Cubic NaAg3ZrS4 from first principles

NaAg3ZrS4 was built from NaAg3ZrTe4 (P-43m) by replacing Te by S.

Method
We optimised the atoms and lattice with plane-wave r2SCAN in our DFT code, keeping the symmetry. We then ran the hybrid RS-DDH+SOC (our DFT code) on the result. For comparison we relaxed it with the hybrid HSE06 (our DFT code) and PBEsol (our DFT code).

Computing times, on virtual CPUs of a shared Intel Xeon server
Method | k-points | One run
r2SCAN (our DFT code) | 5×5×5 | 66 s on 1 CPU
PBEsol (our DFT code) | 5×5×5 | 37 s on 1 CPU
r2SCAN+rVV10 (our DFT code) | 5×5×5 | 54 s on 1 CPU
RS-DDH+SOC (our DFT code) | 3×3×3 | 4.1 min on 4 CPUs
HSE06 (our DFT code) | 3×3×3 | 2.3 min on 1 CPU
One run is the wall time to compute the 9-atom cell from scratch, at fixed geometry with those k-points, plus any analysis of its bands, orbitals and charges, which differs between methods. One run of RS-DDH+SOC (our DFT code) leaves out the run for its permittivity. Semilocal runs correct the energies, forces and stresses of HSE06 (our DFT code) for a coarse k-mesh, and a single run's time leaves them out.

The formation energy's elemental references include the S8 molecule. RS-DDH is a range-separated dielectric-dependent hybrid on PBE, with a quarter of exact exchange within the Thomas-Fermi range and a share 1/ε∞ beyond it. By the cell's electronic permittivity in r2SCAN, 1/ε∞ is 21.0%. The HSE06 k-mesh is coarse, which can put its gap about 0.05 eV off.

Properties
Property | r2SCAN | HSE06 | PBEsol | RS-DDH+SOC
Band gap (eV) | 1.76 | 2.39 | 1.33 | 2.82
Formation energy (eV/atom) | −0.906 | −0.901 | −0.775 | n/a
Volume per atom (Å³) | 25.35 | 25.85 | 24.29 | n/a
Mean static permittivity | 6.8 | n/a | 7.2 | n/a
Bulk modulus (GPa) | n/a | 31 | 40 | n/a
Harmonic-mean electron mass (m_e) | 0.348 | 0.365 | 0.310 | n/a
Harmonic-mean hole mass (m_e) | 0.77 | 0.76 | 0.71 | n/a
Mean electronic permittivity | 4.76 | n/a | 5.40 | n/a
Shear modulus (GPa) | n/a | 14 | 15 | n/a
Debye temperature from elasticity (K) | n/a | 210 | 212 | n/a
Highest TO phonon at Γ (cm⁻¹) | 364 | 369 | 373 | n/a

In r2SCAN the gap is indirect; the valence edge is mainly S p and Ag d; the conduction edge is mainly Ag s and S s. AK13 in the program VASP disagrees on the harmonic-mean hole mass, giving 1.05 m_e.

Stability
At 0 K, r2SCAN finds no imaginary vibration at the zone centre.

Structure
The crystal is cubic, P-43m (No. 215), with a = 6.111 Å. Its sites are Na 1a (0, 0, 0); Zr 1b (1/2, 1/2, 1/2); Ag 3c (0, 1/2, 1/2); S 4e (0.270, 0.270, 0.270). Na has 4 S at 2.86 Å.